Trigonal Ta3WC3 from first principles

The starting structure is that of Ta4C3 (R3m), with 1/4 of the Ta replaced by W in one ordered arrangement.

We optimised the atoms and lattice with plane-wave r2SCAN in our DFT code, keeping the symmetry. For comparison we relaxed it with PBEsol (our DFT code) and the machine-learned potential MACE-MPA-0.

Computing times, on virtual CPUs of a shared AMD EPYC server
Method | k-points | One run
r2SCAN (our DFT code) | 13×13×13 | 80 s on 2 CPUs
r2SCAN (VASP) | 13×13×13 | not given
PBEsol (our DFT code) | 13×13×13 | 83 s on 1 CPU
r2SCAN+SOC (our DFT code) | 13×13×13 | 3.5 min on 2 CPUs
v2-sregTM (VASP) | 13×13×13 | not given
HSE06 (our DFT code) | 12×12×12 | 62 s on 16 CPUs
HISS (our DFT code) | 12×12×12 | 61 s on 16 CPUs
MACE-MPA-0 | n/a | under 1 s on 1 CPU
One run is the wall time to compute the 7-atom cell from scratch, at fixed geometry with those k-points, plus any analysis of its bands, orbitals and charges, which differs between methods.

The formation energy's elemental references include diamond-cubic C. The density of states is a broadened average over interpolated bands, and can be 20% or more from the value at the Fermi level itself.

Property | r2SCAN | PBEsol | MACE-MPA-0
Formation energy (eV/atom) | −0.459 | −0.435 | −0.402
Volume per atom (Å³) | 12.01 | 11.84 | 12.05
Bulk modulus (GPa) | n/a | 315 | 297
Density of states at E_F (states/eV per atom) | 0.45 | 0.45 | n/a
Shear modulus (GPa) | n/a | 161 | 57
Debye temperature from elasticity (K) | n/a | 472 | 286
Highest phonon at Γ (cm⁻¹) | n/a | 704 | 616

It has no band gap in r2SCAN, and the states at the Fermi level are mainly Ta d. It has none in HSE06 or HISS either.

At 0 K, PBEsol finds no imaginary vibration at the zone centre.

The crystal is trigonal (R3m). Its primitive cell in POSCAR format:
Ta3WC3
1.0
-3.0866 0 0
1.5433 -2.6731 0
1.5433 0.891 10.1879
C Ta W
3 3 1
Direct
0.9952 0.4976 0.4928
0.0051 0.0026 0.0077
0.8341 0.917 0.7511
0.7526 0.3763 0.1288
0.58 0.79 0.3699
0.4101 0.205 0.6151
0.2529 0.6265 0.8794